Relaxed structures: SiO2

The amount of Sn in SiO2 was varied, by putting it in place of one Si atom (site 1 of 2) in cells of 48 and 24 atoms. In each cell the atoms and the lattice relaxed.

SiO2 (P212121), relaxed in r2SCAN+D3(BJ):
{"group": "P2_12_12_1", "cell": {"a": 6.772, "b": 6.941, "c": 6.942}, "sites": [["O", "4a", 0.061, 0.1947, 0.1795], ["O", "4a", 0.0613, 0.6947, 0.6798], ["O", "4a", 0.1886, 0.4293, 0.4449], ["O", "4a", 0.1891, 0.93, 0.9444], ["Si", "4a", 0, 0.0602, 0.9998], ["Si", "4a", 0.2498, 0.2499, 0.3102]]}

SiO2 (P212121), relaxed in HSEsol:
{"group": "P2_12_12_1", "cell": {"a": 7.034, "b": 7.121, "c": 7.121}, "sites": [["O", "4a", 0.0774, 0.674, 0.1667], ["O", "4a", 0.0782, 0.1748, 0.6656], ["O", "4a", 0.1719, 0.4164, 0.9242], ["O", "4a", 0.1725, 0.9158, 0.4245], ["Si", "4a", 0.0004, 0.0431, 0.4998], ["Si", "4a", 0.25, 0.7497, 0.2931]]}

Sn substituting for Si (site 1 of 2) in SiO2 (P212121), 6.25% Sn, relaxed in r2SCAN:
48
Lattice="7.0445 0.0031 -7.1115 7.009 0.0017 7.0761 -7.0292 -7.1295 0.0184" pbc="T T T"
O -0.499 -5.756 -4.725
O 2.672 -3.413 -4.529
O 4.668 -5.088 -4.323
O 8.288 -0.483 -4.056
Si 0.021 -6.71 -3.532
Si 3.766 -4.023 -3.51
O 5.81 -0.49 -3.065
O 4.721 -2.868 -2.922
O 0.544 -5.785 -2.317
O 3.028 -4.799 -2.313
Si 5.204 -1.597 -2.062
Si 1.778 -5.275 -1.413
O 11.009 -1.172 -1.25
O 3.94 -0.992 -1.268
O -0.636 -2.323 -1.233
O 6.363 -2.019 -1.023
O 8.111 -3.966 -0.782
O 1.253 -4.04 -0.518
O 2.285 -6.457 -0.444
O -4.815 -6.309 -0.424
Si 0.051 -3.102 0.003
Si 6.977 -3.111 -0.014
Si 10.557 -0.251 -0.013
Si 3.489 -0.067 -0.027
O -2.317 -6.231 0.39
O 4.781 -6.488 0.488
O 5.783 -4.057 0.513
O -1.093 -3.958 0.756
O 0.656 -2.017 1.024
O 7.672 -2.332 1.217
O 10.095 -1.213 1.19
O 3.085 -0.993 1.23
Si 5.273 -5.28 1.431
Si -1.493 -5.353 1.454
O -0.157 -6.144 1.906
Si 1.831 -1.595 2.046
Si 9.017 -2.022 2.065
O 4.018 -4.796 2.317
O 2.321 -2.864 2.905
O 8.598 -1.157 3.365
Si 3.266 -4.022 3.506
Sn 7.001 -0.075 3.501
O 5.435 -1.195 3.672
O 2.352 -5.092 4.297
O 4.338 -3.413 4.548
Si 5.023 -2.022 4.998
O 0.074 -6.088 5.099
Si 1.428 -5.36 5.601

Sn substituting for Si (site 1 of 2) in SiO2 (P212121), 6.25% Sn, relaxed in PBEsol:
48
Lattice="7.1197 0.0039 -7.171 7.085 0.0017 7.1365 -7.1052 -7.1932 0.0183" pbc="T T T"
O -0.516 -5.871 -4.753
O 2.712 -3.404 -4.577
O 4.72 -5.084 -4.348
O 8.356 -0.543 -4.109
Si 0.019 -6.83 -3.563
Si 3.787 -4.031 -3.539
O 5.888 -0.548 -3.072
O 4.727 -2.889 -2.892
O 0.557 -5.898 -2.353
O 3.024 -4.848 -2.376
Si 5.25 -1.62 -2.041
Si 1.788 -5.344 -1.46
O 3.996 -0.956 -1.264
O -0.649 -2.358 -1.239
O 11.151 -1.166 -1.243
O 6.394 -2.069 -0.989
O 8.184 -4 -0.798
O 1.239 -4.108 -0.569
O 2.324 -6.505 -0.47
O -4.844 -6.326 -0.444
Si 0.052 -3.159 -0.015
Si 7.048 -3.165 0.001
Si 10.669 -0.239 -0.014
Si 3.529 -0.03 -0.021
O -2.353 -6.262 0.426
O 4.815 -6.538 0.509
O 5.871 -4.123 0.56
O -1.09 -3.999 0.769
O 0.694 -2.07 0.991
O 7.758 -2.366 1.221
O 10.175 -1.201 1.184
O 3.101 -0.966 1.23
Si -1.515 -5.383 1.491
Si 5.336 -5.348 1.473
O -0.18 -6.193 1.941
Si 1.855 -1.624 2.027
Si 9.103 -2.024 2.067
O 4.094 -4.844 2.376
O 2.382 -2.894 2.875
O 8.679 -1.155 3.374
Si 3.319 -4.031 3.534
Sn 7.082 -0.067 3.536
O 5.507 -1.181 3.726
O 2.385 -5.09 4.33
O 4.379 -3.401 4.585
O 0.109 -6.144 5.137
Si 5.088 -2.021 5.053
Si 1.46 -5.388 5.633

Sn substituting for Si (site 1 of 2) in SiO2 (P212121), 12.5% Sn, relaxed in r2SCAN:
24
Lattice="-7.0679 -0.0009 0.0001 0.0001 -0.0002 -7.0674 -0.0009 -7.2315 -0.0002" pbc="T T T"
Si -7.059 -3.086 -7.066
O -2.313 -6.276 -6.668
O -1.1 -3.978 -6.307
O -6.286 -2.148 -6.002
O -3.946 -0.921 -5.814
Si -1.529 -5.363 -5.602
O -0.191 -6.128 -5.112
Si -5.003 -1.864 -5.051
O -4.28 -3.244 -4.635
O -2.465 -5.085 -4.306
O -5.514 -1.125 -3.707
Si -3.527 -4.147 -3.531
Sn -0.009 -0.001 -3.538
O -1.569 -1.123 -3.347
O -4.595 -5.085 -2.765
O -2.767 -3.26 -2.418
O -6.899 -6.092 -1.99
Si -2.058 -1.874 -2.001
Si -5.547 -5.365 -1.48
O -3.12 -0.951 -1.224
O -0.762 -2.147 -1.064
O -5.952 -3.983 -0.755
O -4.791 -6.315 -0.427
Si -3.541 0 0

Sn substituting for Si (site 1 of 2) in SiO2 (P212121), 12.5% Sn, relaxed in PBEsol:
24
Lattice="-7.1194 0 0.0004 0.0004 -0.0003 -7.1218 0 -7.2764 -0.0003" pbc="T T T"
Si -7.112 -3.132 -7.12
O -2.336 -6.323 -6.691
O -1.114 -4.02 -6.361
O -6.345 -2.183 -6.051
O -4 -0.93 -5.875
Si -1.551 -5.396 -5.628
O -0.202 -6.159 -5.135
Si -5.058 -1.874 -5.103
O -4.315 -3.248 -4.673
O -2.49 -5.093 -4.333
O -5.563 -1.127 -3.751
Sn -0.007 -7.274 -3.564
Si -3.556 -4.146 -3.559
O -1.568 -1.125 -3.361
O -4.626 -5.093 -2.792
O -2.79 -3.261 -2.439
O -6.933 -6.132 -2.01
Si -2.055 -1.883 -2.008
Si -5.574 -5.399 -1.504
O -3.114 -0.954 -1.222
O -0.757 -2.185 -1.073
O -5.992 -4.027 -0.753
O -4.807 -6.356 -0.455
Si -3.564 -0.002 0.001

Sn substituting for Si (site 1 of 2) in SiO2 (P212121), 12.5% Sn, relaxed in r2SCAN+D3(BJ):
24
Lattice="-6.9895 -0.0014 -0.0002 -0.0002 0.0005 -6.9842 -0.0015 -7.1526 0.0005" pbc="T T T"
Si -6.975 -2.996 -6.981
O -2.26 -6.188 -6.669
O -1.088 -3.889 -6.216
O -6.2 -2.059 -5.924
O -3.833 -0.901 -5.697
Si -1.487 -5.308 -5.568
O -0.143 -6.069 -5.092
Si -4.914 -1.836 -4.961
O -4.229 -3.245 -4.587
O -2.425 -5.099 -4.261
O -5.429 -1.124 -3.604
Si -3.482 -4.158 -3.487
Sn -0.016 -0.005 -3.499
O -1.585 -1.124 -3.356
O -4.553 -5.098 -2.731
O -2.721 -3.277 -2.371
Si -2.064 -1.855 -1.996
O -6.881 -6.01 -1.948
Si -5.516 -5.308 -1.443
O -3.16 -0.954 -1.242
O -0.76 -2.052 -1.052
O -5.876 -3.893 -0.763
O -4.788 -6.245 -0.359
Si -3.51 -7.149 0

Sn substituting for Si (site 1 of 2) in SiO2 (P212121), 12.5% Sn, relaxed in HSEsol:
24
Lattice="-7.1117 0.0004 0.0004 0.0004 0 -7.1144 0.0004 -7.2667 0.0001" pbc="T T T"
Si -7.108 -3.159 -7.113
O -2.362 -6.323 -6.627
O -1.106 -4.045 -6.361
O -6.341 -2.227 -6.049
O -4.044 -0.938 -5.912
Si -1.567 -5.384 -5.605
O -0.248 -6.151 -5.095
Si -5.068 -1.878 -5.119
O -4.312 -3.216 -4.657
O -2.495 -5.038 -4.33
O -5.58 -1.11 -3.801
Sn -0.002 -7.263 -3.559
Si -3.555 -4.107 -3.555
O -1.532 -1.115 -3.312
O -4.616 -5.038 -2.783
O -2.796 -3.221 -2.451
O -6.872 -6.142 -2.029
Si -2.038 -1.882 -1.992
Si -5.548 -5.388 -1.512
O -3.059 -0.943 -1.195
O -0.761 -2.231 -1.068
O -6.001 -4.052 -0.745
O -4.761 -6.342 -0.497
Si -3.557 -0.003 -0.001
